Relaxed structures: Zn2SnGeO6

In Zn2SnGeO6, one Zn atom in 8 (site 2 of 2) was replaced by Al or In. All runs used one cell of 40 atoms, in which the atoms and the lattice relaxed.

Zn2SnGeO6 (R3), relaxed in r2SCAN (VASP):
{"group": "R3", "cell": {"a": 5.153, "c": 13.577}, "sites": [["Ge", "3a", 0, 0, 0.499], ["O", "9b", 0.0376, 0.7041, 0.5693], ["O", "9b", 0.0513, 0.3672, 0.0751], ["Sn", "3a", 0, 0, 0.0017], ["Zn", "3a", 0, 0, 0.2786], ["Zn", "3a", 0, 0, 0.7821]]}

Al substituting for Zn (site 2 of 2) in Zn2SnGeO6 (R3), 1 in 8, relaxed in r2SCAN (VASP):
{"group": "R3", "cell": {"a": 10.278, "c": 13.751}, "sites": [["Al", "3a", 0, 0, 0.8041], ["Ge", "3a", 0, 0, 0.4967], ["Ge", "9b", 0.0013, 0.5027, 0.4985], ["O", "9b", 0.0009, 0.6819, 0.2364], ["O", "9b", 0.0064, 0.3625, 0.4041], ["O", "9b", 0.0099, 0.8391, 0.7471], ["O", "9b", 0.0107, 0.8592, 0.4065], ["O", "9b", 0.0173, 0.1559, 0.898], ["O", "9b", 0.1471, 0.4791, 0.9012], ["O", "9b", 0.1655, 0.6902, 0.7415], ["O", "9b", 0.1676, 0.0173, 0.5656], ["Sn", "3a", 0, 0, 0.0138], ["Sn", "9b", 0.1686, 0.8305, 0.3347], ["Zn", "3a", 0, 0, 0.281], ["Zn", "9b", 0.1652, 0.3368, 0.6098], ["Zn", "9b", 0.1656, 0.3381, 0.1177]]}

Al substituting for Zn (site 2 of 2) in Zn2SnGeO6 (R3), 1 in 8, relaxed in PBEsol (Quantum ESPRESSO):
{"group": "R3", "cell": {"a": 10.289, "c": 13.745}, "sites": [["Al", "3a", 0, 0, 0.8042], ["Ge", "3a", 0, 0, 0.4971], ["Ge", "9b", 0.0011, 0.5028, 0.499], ["O", "9b", 0.0019, 0.6817, 0.236], ["O", "9b", 0.0053, 0.3623, 0.4036], ["O", "9b", 0.0089, 0.8586, 0.4059], ["O", "9b", 0.0108, 0.8394, 0.7467], ["O", "9b", 0.0168, 0.1557, 0.8983], ["O", "9b", 0.1476, 0.4805, 0.9007], ["O", "9b", 0.1643, 0.6896, 0.7408], ["O", "9b", 0.1683, 0.0167, 0.5654], ["Sn", "3a", 0, 0, 0.0146], ["Sn", "9b", 0.1685, 0.8306, 0.3353], ["Zn", "3a", 0, 0, 0.2814], ["Zn", "9b", 0.1653, 0.338, 0.1184], ["Zn", "9b", 0.1654, 0.3371, 0.6106]]}

In substituting for Zn (site 2 of 2) in Zn2SnGeO6 (R3), 1 in 8, relaxed in r2SCAN (VASP):
{"group": "R3", "cell": {"a": 10.403, "c": 13.714}, "sites": [["Ge", "3a", 0, 0, 0.4996], ["Ge", "9b", 0.1689, 0.8294, 0.8327], ["In", "3a", 0, 0, 0.785], ["O", "9b", 0, 0.6857, 0.2359], ["O", "9b", 0.0073, 0.3595, 0.4079], ["O", "9b", 0.0084, 0.8596, 0.4089], ["O", "9b", 0.0169, 0.8181, 0.7398], ["O", "9b", 0.0193, 0.1658, 0.9009], ["O", "9b", 0.1503, 0.4834, 0.9024], ["O", "9b", 0.1664, 0.0181, 0.5703], ["O", "9b", 0.1732, 0.6896, 0.7424], ["Sn", "3a", 0, 0, 0.0072], ["Sn", "9b", 0.0038, 0.5005, 0.0005], ["Zn", "3a", 0, 0, 0.282], ["Zn", "9b", 0.166, 0.8326, 0.6113], ["Zn", "9b", 0.1675, 0.3359, 0.1155]]}

In substituting for Zn (site 2 of 2) in Zn2SnGeO6 (R3), 1 in 8, relaxed in PBEsol (Quantum ESPRESSO):
{"group": "R3", "cell": {"a": 10.408, "c": 13.713}, "sites": [["Ge", "3a", 0, 0, 0.5002], ["Ge", "9b", 0.1689, 0.8294, 0.8332], ["In", "3a", 0, 0, 0.7858], ["O", "9b", 0.0007, 0.1826, 0.2352], ["O", "9b", 0.0011, 0.6854, 0.2355], ["O", "9b", 0.0058, 0.359, 0.4072], ["O", "9b", 0.0071, 0.8591, 0.4083], ["O", "9b", 0.0177, 0.8197, 0.7393], ["O", "9b", 0.0183, 0.1651, 0.9007], ["O", "9b", 0.1672, 0.0175, 0.5699], ["O", "9b", 0.1715, 0.6891, 0.7416], ["Sn", "3a", 0, 0, 0.008], ["Sn", "9b", 0.0037, 0.5003, 0.0011], ["Zn", "3a", 0, 0, 0.2831], ["Zn", "9b", 0.1661, 0.8322, 0.6122], ["Zn", "9b", 0.1675, 0.3362, 0.1164]]}
